Relaxed structures: Ba4SnBr10

In Ba4SnBr10, every Sn atom was replaced by Ge or Pb. Each began in the structure of Ba4SnBr10, and the atoms and the lattice relaxed within its symmetry.

Ba4SnBr10 (I4/m), relaxed in PBEsol (GPAW):
{"group": "I4/m", "cell": {"a": 11.903, "c": 7.539}, "sites": [["Ba", "8h", 0.1004, 0.7023, 0.5], ["Br", "4d", 0, 0.5, 0.25], ["Br", "16i", 0.0973, 0.1935, 0.241], ["Sn", "2a", 0, 0, 0]]}

Ba4SnBr10 (I4/m), relaxed in GAM (VASP):
{"group": "I4/m", "cell": {"a": 12.309, "c": 7.789}, "sites": [["Ba", "8h", 0.1001, 0.7018, 0.5], ["Br", "4d", 0, 0.5, 0.25], ["Br", "16i", 0.0984, 0.1951, 0.2437], ["Sn", "2a", 0, 0, 0]]}

Ba4SnBr10 (I4/m), relaxed in AM05 (SIESTA):
{"group": "I4/m", "cell": {"a": 11.904, "c": 7.542}, "sites": [["Ba", "8h", 0.1002, 0.7023, 0.5], ["Br", "4d", 0, 0.5, 0.25], ["Br", "16i", 0.0974, 0.1939, 0.2413], ["Sn", "2a", 0, 0, 0]]}

Ba4GeBr10 (I4/m), unstable to distortion according to a learned potential, relaxed in PBEsol (GPAW):
{"group": "I4/m", "cell": {"a": 11.802, "c": 7.492}, "sites": [["Ba", "8h", 0.1008, 0.7038, 0.5], ["Br", "4d", 0, 0.5, 0.25], ["Br", "16i", 0.0954, 0.1892, 0.2351], ["Ge", "2a", 0, 0, 0]]}

Ba4GeBr10 (I4/m), unstable to distortion according to a learned potential, relaxed in r2SCAN (VASP):
{"group": "I4/m", "cell": {"a": 11.962, "c": 7.587}, "sites": [["Ba", "8h", 0.1007, 0.7035, 0.5], ["Br", "4d", 0, 0.5, 0.25], ["Br", "16i", 0.0959, 0.1899, 0.2364], ["Ge", "2a", 0, 0, 0]]}

Ba4GeBr10 (I4/m), unstable to distortion according to a learned potential, relaxed in GAM (VASP):
{"group": "I4/m", "cell": {"a": 12.217, "c": 7.741}, "sites": [["Ba", "8h", 0.1004, 0.703, 0.5], ["Br", "4d", 0, 0.5, 0.25], ["Br", "16i", 0.0969, 0.1915, 0.2387], ["Ge", "2a", 0, 0, 0]]}

Ba4GeBr10 (I4/m), unstable to distortion according to a learned potential, relaxed in AM05 (SIESTA):
{"group": "I4/m", "cell": {"a": 11.8, "c": 7.495}, "sites": [["Ba", "8h", 0.1006, 0.7039, 0.5], ["Br", "4d", 0, 0.5, 0.25], ["Br", "16i", 0.0954, 0.1898, 0.2353], ["Ge", "2a", 0, 0, 0]]}

Ba4PbBr10 (I4/m), relaxed in PBEsol (GPAW):
{"group": "I4/m", "cell": {"a": 11.937, "c": 7.557}, "sites": [["Ba", "8h", 0.1002, 0.7018, 0.5], ["Br", "4d", 0, 0.5, 0.25], ["Br", "16i", 0.0979, 0.1948, 0.2428], ["Pb", "2a", 0, 0, 0]]}

Ba4PbBr10 (I4/m), relaxed in r2SCAN (VASP):
{"group": "I4/m", "cell": {"a": 12.091, "c": 7.653}, "sites": [["Ba", "8h", 0.1003, 0.7017, 0.5], ["Br", "4d", 0, 0.5, 0.25], ["Br", "16i", 0.0981, 0.1951, 0.2434], ["Pb", "2a", 0, 0, 0]]}

Ba4PbBr10 (I4/m), relaxed in GAM (VASP):
{"group": "I4/m", "cell": {"a": 12.334, "c": 7.804}, "sites": [["Ba", "8h", 0.1001, 0.7014, 0.5], ["Br", "4d", 0, 0.5, 0.25], ["Br", "16i", 0.0987, 0.1962, 0.245], ["Pb", "2a", 0, 0, 0]]}

Ba4PbBr10 (I4/m), relaxed in AM05 (SIESTA):
{"group": "I4/m", "cell": {"a": 11.936, "c": 7.558}, "sites": [["Ba", "8h", 0.1, 0.7018, 0.5], ["Br", "4d", 0, 0.5, 0.25], ["Br", "16i", 0.098, 0.1952, 0.2431], ["Pb", "2a", 0, 0, 0]]}
